Relaxed structures: PtGa2

In PtGa2, a fraction x of the Ga atoms was replaced by Al. Every composition used one cell of 12 atoms with 8 of these sites, and the atoms and the lattice relaxed.

PtAlGa (F-43m), relaxed in PBEsol (our DFT code):
{"group": "F-43m", "cell": {"a": 5.901}, "sites": [["Al", "4d", 0.25, 0.25, 0.75], ["Ga", "4c", 0.25, 0.25, 0.25], ["Pt", "4a", 0, 0, 0]]}

PtAlGa (F-43m), relaxed in PBE (GPAW):
{"group": "F-43m", "cell": {"a": 5.974}, "sites": [["Al", "4d", 0.25, 0.25, 0.75], ["Ga", "4c", 0.25, 0.25, 0.25], ["Pt", "4a", 0, 0, 0]]}

PtAlGa (F-43m), relaxed in r2SCAN (our DFT code):
{"group": "F-43m", "cell": {"a": 5.912}, "sites": [["Al", "4d", 0.25, 0.25, 0.75], ["Ga", "4c", 0.25, 0.25, 0.25], ["Pt", "4a", 0, 0, 0]]}

Pt2Al3Ga (Pn-3m), relaxed in r2SCAN (our DFT code):
{"group": "Pn-3m", "origin": 2, "cell": {"a": 5.907}, "sites": [["Al", "6d", 0.25, 0.25, 0.75], ["Ga", "2a", 0.25, 0.25, 0.25], ["Pt", "4c", 0, 0, 0.5]]}
